Relaxed structures: TiPt3SSe7

In TiPt3SSe7, one Pt atom in 6 (site 3 of 3) was replaced by Rh, In or Sb. All runs used one cell of 24 atoms, in which the atoms and the lattice relaxed.

Rh substituting for Pt (site 3 of 3) in TiPt3SSe7 (Cm), 1 in 6, relaxed in r2SCAN+D3(BJ):
24
Lattice="-1.6823 -3.6611 6.0331 1.6782 -3.6562 -6.0313 9.6397 1.8332 5.8929" pbc="T T T"
Pt 0.842 -5.486 -3.009
Pt 0.843 -1.826 -3.01
Se 1.864 -3.654 -1.651
Se 6.966 -3.638 -0.324
Pt 0.026 -3.657 0.017
Se 4.266 -1.828 0.035
Pt 0.027 0 0.015
Se 1.043 -5.487 1.371
Se 1.045 -1.829 1.371
Se 9.469 -1.823 1.511
Ti 5.134 -3.666 1.714
Ti 5.136 0.011 1.713
Se 6.461 -5.487 2.814
Se 6.472 -1.829 2.805
S 3.279 -3.673 3.07
S 3.282 0.015 3.069
Rh 4.391 -5.488 4.276
Pt 4.376 -1.829 4.294
Se 0.181 -3.661 4.381
Se 8.643 -3.654 4.569
Se 8.647 0.005 4.568
Se 5.286 -3.678 5.709
Se 2.562 -1.83 6.064
Se 7.79 -1.824 7.543

Rh substituting for Pt (site 3 of 3) in TiPt3SSe7 (Cm), 1 in 6, relaxed in rVV10 (doubtful: it relaxed to a cell whose proportions differ from the given one's by over 8%):
24
Lattice="-1.7151 -3.7361 6.1631 1.7128 -3.7326 -6.1616 9.6468 1.869 5.9684" pbc="T T T"
Se 1.907 -3.73 -1.691
Se 7.011 -3.711 -0.344
Pt 0.033 -3.733 0.011
Se 4.255 -1.867 0.026
Pt 0.033 -0.001 0.009
Se 1.072 -5.601 1.391
Se 1.074 -1.867 1.392
Se 9.476 -1.864 1.483
Ti 5.13 -3.744 1.743
Ti 5.131 0.012 1.742
Se 6.488 -5.601 2.836
Se 6.5 -1.867 2.818
Pt -0.851 -5.6 3.082
S 3.259 -3.754 3.11
Pt -0.848 -1.869 3.082
S 3.26 0.02 3.11
Rh 4.388 -5.602 4.347
Pt 4.373 -1.867 4.365
Se 0.191 -3.737 4.471
Se 8.634 -3.732 4.613
Se 8.636 0.002 4.612
Se 5.297 -3.757 5.819
Se 2.517 -1.868 6.189
Se 7.762 -1.864 7.646

Rh substituting for Pt (site 3 of 3) in TiPt3SSe7 (Cm), 1 in 6, relaxed in HSE06+D3(BJ):
24
Lattice="-1.6741 -3.6184 5.9524 1.7046 -3.6479 -5.9618 9.1141 1.784 5.6637" pbc="T T T"
Se 1.866 -3.629 -1.635
Se 6.713 -3.642 -0.388
Se 4.03 -1.832 -0.061
Pt 0.055 -3.633 0.017
Pt 0.038 -0.001 0.021
Se 8.984 -1.86 1.321
Se 1.063 -5.448 1.352
Se 1.044 -1.815 1.359
Ti 4.892 -3.655 1.592
Ti 4.879 -0.007 1.6
Se 6.198 -5.463 2.685
Se 6.195 -1.833 2.682
S 3.054 -3.672 2.948
Pt -0.817 -5.441 2.973
Pt -0.832 -1.808 2.979
S 3.039 -0.011 2.953
Rh 4.143 -5.47 4.14
Pt 4.12 -1.836 4.162
Se 0.173 -3.622 4.319
Se 8.171 -3.669 4.357
Se 8.158 -0.036 4.361
Se 5.022 -3.666 5.571
Se 2.316 -1.816 5.9
Se 7.299 -1.843 7.279

In substituting for Pt (site 3 of 3) in TiPt3SSe7 (Cm), 1 in 6, relaxed in r2SCAN+D3(BJ):
24
Lattice="-1.7157 -3.6886 6.1683 1.7143 -3.6873 -6.1679 9.5982 1.8455 5.959" pbc="T T T"
Pt 0.869 -1.846 -3.083
Se 1.845 -3.698 -1.699
In 5.994 -1.842 -1.646
Se 7.093 -3.831 -0.257
Pt 0.011 -3.689 0.003
Se 3.99 -1.843 0.212
Se 1.004 -5.531 1.375
Se 0.978 -1.846 1.392
Se 9.481 -1.84 1.48
Ti 5.143 -3.651 1.609
Ti 5.142 -0.034 1.612
Se 6.419 -5.531 2.764
Se 6.474 -1.843 2.771
Pt 10.439 -3.686 2.878
S 3.299 -3.625 3.065
S 3.297 -0.058 3.064
Pt 4.41 -1.841 4.356
Se 0.12 -3.68 4.458
Se 8.614 -3.689 4.599
Se 8.64 0.003 4.586
Se 5.37 -3.539 5.912
Se 2.579 -1.844 6.106
Pt -1.702 -3.689 6.17
Se 7.771 -1.847 7.66

In substituting for Pt (site 3 of 3) in TiPt3SSe7 (Cm), 1 in 6, relaxed in rVV10 (doubtful: it relaxed to a cell whose proportions differ from the given one's by over 8%):
24
Lattice="-1.7507 -3.7656 6.3072 1.751 -3.7655 -6.3071 9.5993 1.8824 6.0381" pbc="T T T"
Se 1.891 -3.777 -1.74
In 6.041 -1.883 -1.711
Se 7.132 -3.914 -0.28
Pt 0.017 -3.767 -0.002
Se 3.991 -1.883 0.201
Se 1.033 -5.647 1.397
Se 1.002 -1.885 1.417
Se 9.484 -1.882 1.454
Ti 5.129 -3.723 1.637
Ti 5.131 -0.04 1.643
Se 6.451 -5.648 2.763
Se 6.502 -1.883 2.789
Pt 10.463 -3.766 2.885
S 3.275 -3.704 3.102
S 3.271 -0.059 3.101
Pt -0.857 -5.651 3.152
Pt 4.396 -1.881 4.433
Se 0.127 -3.756 4.555
Se 8.595 -3.769 4.646
Se 8.624 0.001 4.632
Se 5.372 -3.613 6.029
Se 2.518 -1.885 6.241
Pt -1.734 -3.765 6.304
Se 7.74 -1.887 7.773

In substituting for Pt (site 3 of 3) in TiPt3SSe7 (Cm), 1 in 6, relaxed in HSE06+D3(BJ):
24
Lattice="-1.6981 -3.6498 6.0993 1.7045 -3.656 -6.1012 9.1305 1.8197 5.786" pbc="T T T"
Pt 0.867 -1.834 -3.052
Se 1.831 -3.664 -1.68
In 5.762 -1.834 -1.694
Se 6.841 -3.801 -0.3
Pt 0.018 -3.654 0.004
Se 3.772 -1.827 0.153
Se 9.017 -1.834 1.349
Se 1.007 -5.478 1.355
Se 0.965 -1.828 1.379
Ti 4.912 -3.62 1.531
Ti 4.908 -0.031 1.546
Se 6.191 -5.481 2.677
Pt 9.965 -3.659 2.738
Se 6.228 -1.83 2.685
S 3.078 -3.595 2.968
S 3.067 -0.066 2.969
Pt 4.176 -1.828 4.254
Se 8.16 -3.663 4.446
Se 0.116 -3.642 4.405
Se 8.191 -0.007 4.43
Se 5.129 -3.509 5.803
Se 2.362 -1.83 5.99
Pt -1.682 -3.649 6.102
Se 7.328 -1.838 7.469

Sb substituting for Pt (site 3 of 3) in TiPt3SSe7 (Cm), 1 in 6, relaxed in r2SCAN+D3(BJ) (doubtful):
24
Lattice="-1.7 -3.6792 6.1706 1.7005 -3.6789 -6.1702 9.8827 1.8389 6.0608" pbc="T T T"
Se 1.855 -3.687 -1.711
Sb 6.128 -1.839 -1.582
Se 7.24 -3.833 -0.161
Pt 0.029 -3.679 -0.002
Se 4.096 -1.841 0.228
Se 1.027 -5.518 1.376
Se 0.997 -1.84 1.393
Ti 5.277 -3.625 1.618
Se 9.763 -1.837 1.574
Ti 5.275 -0.055 1.619
Se 6.61 -1.84 2.831
Se 6.487 -5.518 2.883
Pt -0.827 -5.52 3.081
S 3.443 -3.586 3.098
Pt -0.85 -1.839 3.082
S 3.441 -0.092 3.098
Pt 4.541 -1.839 4.441
Se 0.151 -3.673 4.452
Se 8.912 -3.682 4.691
Se 8.93 0 4.682
Se 5.536 -3.523 6.01
Pt -1.669 -3.679 6.167
Se 2.676 -1.84 6.159
Se 8.067 -1.845 7.756

Sb substituting for Pt (site 3 of 3) in TiPt3SSe7 (Cm), 1 in 6, relaxed in rVV10 (doubtful: it relaxed to a cell whose proportions differ from the given one's by over 8%):
24
Lattice="-1.7295 -3.7692 6.3375 1.7333 -3.7724 -6.3383 9.6561 1.8814 6.1135" pbc="T T T"
Se 1.885 -3.783 -1.759
Sb 6.06 -1.886 -1.68
Se 7.165 -3.939 -0.208
Pt 0.025 -3.772 -0.004
Se 3.983 -1.889 0.21
Se 1.044 -5.655 1.398
Se 1.003 -1.886 1.422
Se 9.539 -1.888 1.511
Ti 5.161 -3.706 1.62
Ti 5.157 -0.074 1.624
Se 6.527 -1.888 2.828
Se 6.406 -5.657 2.857
Pt 10.518 -3.776 2.944
S 3.318 -3.66 3.1
S 3.313 -0.11 3.1
Pt -0.838 -5.658 3.166
Pt 4.425 -1.884 4.498
Se 0.148 -3.761 4.568
Se 8.664 -3.779 4.714
Se 8.689 -0.002 4.704
Se 5.426 -3.6 6.132
Pt -1.704 -3.769 6.332
Se 2.534 -1.887 6.297
Se 7.814 -1.894 7.863

Sb substituting for Pt (site 3 of 3) in TiPt3SSe7 (Cm), 1 in 6, relaxed in r2SCAN+rVV10:
24
Lattice="-1.704 -3.6837 6.1718 1.7028 -3.6818 -6.171 9.945 1.8428 6.0737" pbc="T T T"
Se 1.858 -3.69 -1.711
Sb 6.159 -1.839 -1.576
Se 7.273 -3.836 -0.155
Pt 0.029 -3.683 -0.001
Se 4.122 -1.841 0.235
Se 1.027 -5.523 1.377
Se 0.999 -1.842 1.394
Ti 5.307 -3.627 1.626
Se 9.826 -1.837 1.586
Ti 5.306 -0.055 1.626
Se 6.643 -1.84 2.84
Se 6.52 -5.522 2.891
Pt -0.829 -5.526 3.082
S 3.468 -3.587 3.104
Pt -0.851 -1.842 3.082
S 3.467 -0.091 3.103
Pt 4.57 -1.84 4.446
Se 0.151 -3.677 4.453
Se 8.973 -3.683 4.703
Se 8.992 0.002 4.694
Se 5.566 -3.525 6.018
Pt -1.672 -3.684 6.168
Se 2.702 -1.841 6.164
Se 8.126 -1.845 7.769

Sb substituting for Pt (site 3 of 3) in TiPt3SSe7 (Cm), 1 in 6, relaxed in HSE06+D3(BJ):
24
Lattice="-1.6798 -3.6467 6.14 1.6829 -3.6458 -6.1386 9.1988 1.8183 5.872" pbc="T T T"
Se 1.823 -3.653 -1.701
Sb 5.776 -1.825 -1.663
Se 6.876 -3.799 -0.231
Pt 0.027 -3.648 0.003
Se 3.779 -1.829 0.158
Se 1.017 -5.468 1.367
Se 0.968 -1.823 1.39
Se 9.078 -1.824 1.404
Ti 4.946 -3.599 1.521
Ti 4.941 -0.052 1.522
Se 6.244 -1.824 2.745
Se 6.14 -5.471 2.773
Pt 10.028 -3.647 2.803
S 3.13 -3.549 2.989
S 3.125 -0.101 2.989
Pt -0.819 -5.473 3.066
Pt 4.202 -1.825 4.343
Se 0.136 -3.637 4.424
Se 8.24 -3.655 4.521
Se 8.265 -0.004 4.508
Se 5.185 -3.495 5.911
Pt -1.651 -3.645 6.139
Se 2.36 -1.829 6.06
Se 7.409 -1.834 7.566
